Relaxed structures: SrAg2Te2

Films of SrAg2Te2 with (11-20) faces were cut to different thicknesses. Each has the bulk's composition, and bare surfaces. Indices refer to the conventional cell of the ordered crystal (P-3m1). The in-plane lattice was held at the bulk's, and all atoms relaxed.

SrAg2Te2 (P-3m1), relaxed in r2SCAN+rVV10:
{"group": "P-3m1", "cell": {"a": 4.66, "c": 7.667}, "sites": [["Ag", "2d", "1/3", "2/3", 0.3789], ["Sr", "1a", 0, 0, 0], ["Te", "2d", "1/3", "2/3", 0.7524]]}

The (11-20) surface of SrAg2Te2 (P-3m1), 6.9 Å film, relaxed in HSE06:
15
Lattice="7.6975 0 0 0 8.1625 0 0 0 17.6277" pbc="T T F"
Te 1.874 1.351 6.315
Te 5.823 6.811 6.315
Sr 0 4.081 6.567
Ag 4.622 1.169 6.963
Ag 3.075 6.994 6.963
Sr 0 0 8.814
Ag 2.565 2.455 8.814
Te 5.792 2.857 8.814
Te 1.906 5.305 8.814
Ag 5.133 5.707 8.814
Ag 4.622 1.169 10.665
Ag 3.075 6.994 10.665
Sr 0 4.081 11.061
Te 1.874 1.351 11.312
Te 5.823 6.811 11.312

The (11-20) surface of SrAg2Te2 (P-3m1), 6.9 Å film, relaxed in PBEsol:
15
Lattice="7.5446 0 0 0 8.0154 0 0 0 17.6277" pbc="T T F"
Te 1.846 1.284 6.323
Te 5.699 6.731 6.323
Sr 0 4.008 6.545
Ag 4.535 1.144 7.112
Ag 3.01 6.871 7.112
Sr 0 0 8.814
Ag 2.494 2.346 8.814
Te 5.681 2.896 8.814
Te 1.864 5.12 8.814
Ag 5.05 5.67 8.814
Ag 4.535 1.144 10.515
Ag 3.01 6.871 10.515
Sr 0 4.008 11.083
Te 1.846 1.284 11.304
Te 5.699 6.731 11.304

The (11-20) surface of SrAg2Te2 (P-3m1), 6.9 Å film, relaxed in r2SCAN:
15
Lattice="7.7184 0 0 0 8.1324 0 0 0 17.6277" pbc="T T F"
Te 1.882 1.322 6.304
Te 5.836 6.81 6.304
Sr 0 4.066 6.528
Ag 4.607 1.159 7.071
Ag 3.111 6.973 7.071
Sr 0 0 8.814
Ag 2.56 2.394 8.814
Te 5.831 2.89 8.814
Te 1.887 5.242 8.814
Ag 5.159 5.738 8.814
Ag 4.607 1.159 10.557
Ag 3.111 6.973 10.557
Sr 0 4.066 11.1
Te 1.882 1.322 11.323
Te 5.836 6.81 11.323

The (11-20) surface of SrAg2Te2 (P-3m1), 6.9 Å film, relaxed in r2SCAN+rVV10:
15
Lattice="7.6679 0 0 0 8.0707 0 0 0 17.6277" pbc="T T F"
Te 1.868 1.304 6.306
Te 5.8 6.766 6.306
Sr 0 4.035 6.513
Ag 4.584 1.154 7.092
Ag 3.084 6.917 7.092
Sr 0 0 8.814
Ag 2.55 2.367 8.814
Te 5.8 2.887 8.814
Te 1.868 5.184 8.814
Ag 5.118 5.703 8.814
Ag 4.584 1.154 10.535
Ag 3.084 6.917 10.535
Sr 0 4.035 11.115
Te 1.868 1.304 11.322
Te 5.8 6.766 11.322

The (11-20) surface of SrAg2Te2 (P-3m1), 9.3 Å film, relaxed in HSE06:
20
Lattice="7.6975 0 0 0 8.1625 0 0 0 19.9416" pbc="T T F"
Te 1.914 1.402 6.247
Te 5.783 6.76 6.247
Sr 0 4.081 6.679
Ag 4.682 1.13 6.94
Ag 3.016 7.033 6.94
Sr 0 0 8.568
Ag 2.791 2.697 8.597
Ag 4.907 5.465 8.597
Te 5.791 2.75 8.891
Te 1.907 5.412 8.891
Te 1.907 1.331 11.05
Te 5.791 6.831 11.05
Ag 4.907 1.384 11.345
Ag 2.791 6.779 11.345
Sr 0 4.081 11.374
Ag 3.016 2.951 13.001
Ag 4.682 5.211 13.001
Sr 0 0 13.262
Te 5.783 2.679 13.694
Te 1.914 5.484 13.694

The (11-20) surface of SrAg2Te2 (P-3m1), 9.3 Å film, relaxed in PBEsol:
20
Lattice="7.5446 0 0 0 8.0154 0 0 0 19.9416" pbc="T T F"
Te 1.889 1.343 6.245
Te 5.655 6.672 6.245
Sr 0 4.008 6.724
Ag 4.596 1.105 7.057
Ag 2.948 6.911 7.057
Sr 0 0 8.573
Ag 2.685 2.6 8.593
Ag 4.859 5.415 8.593
Te 5.65 2.74 8.941
Te 1.895 5.276 8.941
Te 1.895 1.268 11.001
Te 5.65 6.747 11.001
Ag 4.859 1.408 11.349
Ag 2.685 6.608 11.349
Sr 0 4.008 11.369
Ag 2.948 2.903 12.884
Ag 4.596 5.113 12.884
Sr 0 0 13.218
Te 5.655 2.664 13.696
Te 1.889 5.351 13.696

The (11-20) surface of SrAg2Te2 (P-3m1), 9.3 Å film, relaxed in r2SCAN:
20
Lattice="7.7184 0 0 0 8.1324 0 0 0 19.9416" pbc="T T F"
Te 1.927 1.386 6.228
Te 5.791 6.747 6.228
Sr 0 4.066 6.676
Ag 4.683 1.11 7.018
Ag 3.035 7.022 7.018
Sr 0 0 8.553
Ag 2.805 2.674 8.574
Ag 4.913 5.459 8.574
Te 5.807 2.757 8.914
Te 1.911 5.376 8.914
Te 1.911 1.31 11.028
Te 5.807 6.823 11.028
Ag 4.913 1.393 11.367
Sr 0 4.066 11.389
Ag 2.805 6.74 11.367
Ag 3.035 2.956 12.924
Ag 4.683 5.176 12.924
Sr 0 0 13.266
Te 5.791 2.68 13.713
Te 1.927 5.452 13.713

The (11-20) surface of SrAg2Te2 (P-3m1), 9.3 Å film, relaxed in r2SCAN+rVV10:
20
Lattice="7.6679 0 0 0 8.0707 0 0 0 19.9416" pbc="T T F"
Te 1.918 1.375 6.236
Te 5.75 6.695 6.236
Sr 0 4.035 6.674
Ag 4.661 1.104 7.041
Ag 3.007 6.967 7.041
Sr 0 0 8.558
Ag 2.791 2.639 8.596
Ag 4.877 5.432 8.596
Te 5.776 2.747 8.926
Te 1.892 5.324 8.926
Te 1.892 1.288 11.015
Te 5.776 6.782 11.015
Ag 4.877 1.396 11.346
Ag 2.791 6.674 11.346
Sr 0 4.035 11.384
Ag 3.007 2.931 12.9
Ag 4.661 5.139 12.9
Sr 0 0 13.268
Te 5.75 2.66 13.706
Te 1.918 5.411 13.706

The (11-20) surface of SrAg2Te2 (P-3m1), 11.6 Å film, relaxed in HSE06:
25
Lattice="7.6975 0 0 0 8.1625 0 0 0 22.2554" pbc="T T F"
Te 1.892 1.388 6.251
Te 5.806 6.774 6.251
Sr 0 4.081 6.614
Ag 4.658 1.143 6.885
Ag 3.04 7.02 6.885
Sr 0 0 8.626
Ag 2.717 2.591 8.675
Ag 4.98 5.571 8.675
Te 5.763 2.774 8.813
Te 1.934 5.389 8.813
Te 1.866 1.329 11.128
Ag 4.736 1.336 11.128
Sr 0 4.081 11.128
Ag 2.962 6.827 11.128
Te 5.831 6.834 11.128
Te 5.763 2.774 13.442
Te 1.934 5.389 13.442
Sr 0 0 13.629
Ag 2.717 2.591 13.581
Ag 4.98 5.571 13.581
Ag 4.658 1.143 15.37
Ag 3.04 7.02 15.37
Sr 0 4.081 15.642
Te 1.892 1.388 16.004
Te 5.806 6.774 16.004

The (11-20) surface of SrAg2Te2 (P-3m1), 11.6 Å film, relaxed in PBEsol:
25
Lattice="7.5446 0 0 0 8.0154 0 0 0 22.2554" pbc="T T F"
Te 1.861 1.332 6.282
Te 5.683 6.683 6.282
Sr 0 4.008 6.675
Ag 4.57 1.116 7.021
Ag 2.975 6.899 7.021
Sr 0 0 8.661
Ag 2.625 2.487 8.704
Ag 4.919 5.528 8.704
Te 5.616 2.77 8.869
Te 1.928 5.246 8.869
Te 1.833 1.279 11.128
Ag 4.654 1.335 11.128
Sr 0 4.008 11.128
Ag 2.89 6.68 11.128
Te 5.711 6.736 11.128
Te 5.616 2.77 13.386
Te 1.928 5.246 13.386
Sr 0 0 13.595
Ag 2.625 2.487 13.551
Ag 4.919 5.528 13.551
Ag 4.57 1.116 15.234
Ag 2.975 6.899 15.234
Sr 0 4.008 15.581
Te 1.861 1.332 15.974
Te 5.683 6.683 15.974

The (11-20) surface of SrAg2Te2 (P-3m1), 11.6 Å film, relaxed in r2SCAN:
25
Lattice="7.7184 0 0 0 8.1324 0 0 0 22.2554" pbc="T T F"
Te 1.902 1.37 6.239
Te 5.817 6.762 6.239
Sr 0 4.066 6.608
Ag 4.654 1.126 6.965
Ag 3.064 7.007 6.965
Sr 0 0 8.62
Ag 2.725 2.541 8.674
Ag 4.993 5.591 8.674
Te 5.774 2.786 8.828
Te 1.944 5.346 8.828
Te 1.864 1.309 11.128
Ag 4.715 1.337 11.128
Sr 0 4.066 11.128
Ag 3.003 6.796 11.128
Te 5.855 6.823 11.128
Te 5.774 2.786 13.427
Te 1.944 5.346 13.427
Sr 0 0 13.635
Ag 2.725 2.541 13.582
Ag 4.993 5.591 13.582
Ag 4.654 1.126 15.29
Ag 3.064 7.007 15.29
Sr 0 4.066 15.648
Te 1.902 1.37 16.016
Te 5.817 6.762 16.016

The (11-20) surface of SrAg2Te2 (P-3m1), 11.6 Å film, relaxed in r2SCAN+rVV10:
25
Lattice="7.6679 0 0 0 8.0707 0 0 0 22.2554" pbc="T T F"
Te 1.892 1.361 6.255
Te 5.776 6.71 6.255
Sr 0 4.035 6.616
Ag 4.633 1.118 6.993
Ag 3.035 6.952 6.993
Sr 0 0 8.628
Ag 2.719 2.508 8.702
Ag 4.949 5.563 8.702
Te 5.737 2.776 8.847
Te 1.931 5.295 8.847
Te 1.835 1.281 11.128
Ag 4.668 1.344 11.128
Sr 0 4.035 11.128
Ag 3 6.727 11.128
Te 5.833 6.789 11.128
Te 5.737 2.776 13.408
Te 1.931 5.295 13.408
Sr 0 0 13.627
Ag 2.719 2.508 13.553
Ag 4.949 5.563 13.553
Ag 4.633 1.118 15.262
Ag 3.035 6.952 15.262
Sr 0 4.035 15.64
Te 1.892 1.361 16
Te 5.776 6.71 16

The (11-20) surface of SrAg2Te2 (P-3m1), 13.9 Å film, relaxed in HSE06:
30
Lattice="7.6975 0 0 0 8.1625 0 0 0 24.5693" pbc="T T F"
Te 1.901 1.393 6.209
Te 5.796 6.769 6.209
Sr 0 4.081 6.617
Ag 4.667 1.137 6.88
Ag 3.03 7.025 6.88
Sr 0 0 8.568
Ag 2.745 2.648 8.593
Ag 4.953 5.515 8.593
Te 5.776 2.756 8.826
Te 1.922 5.406 8.826
Te 1.903 1.353 11.046
Te 5.795 6.809 11.046
Ag 4.794 1.346 11.213
Sr 0 4.081 11.198
Ag 2.904 6.817 11.213
Sr 0 0 13.371
Ag 2.904 2.735 13.356
Ag 4.794 5.427 13.356
Te 5.795 2.728 13.523
Te 1.903 5.434 13.523
Te 1.922 1.325 15.744
Te 5.776 6.838 15.744
Ag 4.953 1.434 15.976
Sr 0 4.081 16.001
Ag 2.745 6.729 15.976
Ag 3.03 2.944 17.689
Ag 4.667 5.218 17.689
Sr 0 0 17.953
Te 5.796 2.688 18.36
Te 1.901 5.474 18.36

The (11-20) surface of SrAg2Te2 (P-3m1), 13.9 Å film, relaxed in PBEsol:
30
Lattice="7.5446 0 0 0 8.0154 0 0 0 24.5693" pbc="T T F"
Te 1.875 1.336 6.245
Te 5.669 6.679 6.245
Sr 0 4.008 6.714
Ag 4.582 1.11 7.037
Ag 2.962 6.905 7.037
Sr 0 0 8.608
Ag 2.647 2.57 8.609
Ag 4.898 5.445 8.609
Te 5.63 2.735 8.924
Te 1.915 5.28 8.924
Te 1.882 1.315 11.031
Te 5.663 6.7 11.031
Sr 0 4.008 11.243
Ag 4.72 1.333 11.273
Ag 2.825 6.682 11.273
Sr 0 0 13.326
Ag 2.825 2.675 13.296
Ag 4.72 5.341 13.296
Te 5.663 2.692 13.538
Te 1.882 5.323 13.538
Te 1.915 1.273 15.645
Te 5.63 6.743 15.645
Ag 4.898 1.437 15.96
Sr 0 4.008 15.961
Ag 2.647 6.578 15.96
Ag 2.962 2.898 17.532
Ag 4.582 5.118 17.532
Sr 0 0 17.855
Te 5.669 2.672 18.325
Te 1.875 5.344 18.325

The (11-20) surface of SrAg2Te2 (P-3m1), 13.9 Å film, relaxed in r2SCAN:
30
Lattice="7.7184 0 0 0 8.1324 0 0 0 24.5693" pbc="T T F"
Te 1.913 1.375 6.194
Te 5.806 6.757 6.194
Sr 0 4.066 6.626
Ag 4.665 1.119 6.964
Ag 3.053 7.013 6.964
Sr 0 0 8.557
Ag 2.751 2.622 8.573
Ag 4.967 5.511 8.573
Te 5.786 2.758 8.858
Te 1.932 5.374 8.858
Te 1.906 1.342 11.03
Te 5.812 6.791 11.03
Sr 0 4.066 11.214
Ag 4.778 1.338 11.252
Ag 2.941 6.794 11.252
Ag 2.941 2.728 13.317
Ag 4.778 5.404 13.317
Sr 0 0 13.355
Te 5.812 2.724 13.539
Te 1.906 5.408 13.539
Te 1.932 1.308 15.712
Te 5.786 6.825 15.712
Ag 4.967 1.445 15.997
Sr 0 4.066 16.012
Ag 2.751 6.688 15.997
Ag 3.053 2.947 17.606
Ag 4.665 5.185 17.606
Sr 0 0 17.943
Te 5.806 2.691 18.376
Te 1.913 5.441 18.376

The (11-20) surface of SrAg2Te2 (P-3m1), 13.9 Å film, relaxed in r2SCAN+rVV10:
30
Lattice="7.6679 0 0 0 8.0707 0 0 0 24.5693" pbc="T T F"
Te 1.902 1.366 6.216
Te 5.765 6.705 6.216
Sr 0 4.035 6.644
Ag 4.645 1.111 7
Ag 3.023 6.96 7
Sr 0 0 8.577
Ag 2.745 2.594 8.602
Ag 4.923 5.476 8.602
Te 5.752 2.744 8.888
Te 1.916 5.327 8.888
Te 1.889 1.326 11.033
Te 5.779 6.745 11.033
Sr 0 4.035 11.224
Ag 4.745 1.337 11.259
Ag 2.922 6.734 11.259
Sr 0 0 13.345
Ag 2.922 2.699 13.311
Ag 4.745 5.372 13.311
Te 5.779 2.709 13.536
Te 1.889 5.361 13.536
Te 1.916 1.291 15.681
Te 5.752 6.779 15.681
Ag 4.923 1.441 15.967
Sr 0 4.035 15.992
Ag 2.745 6.63 15.967
Ag 3.023 2.924 17.569
Ag 4.645 5.146 17.569
Sr 0 0 17.925
Te 5.765 2.669 18.353
Te 1.902 5.401 18.353
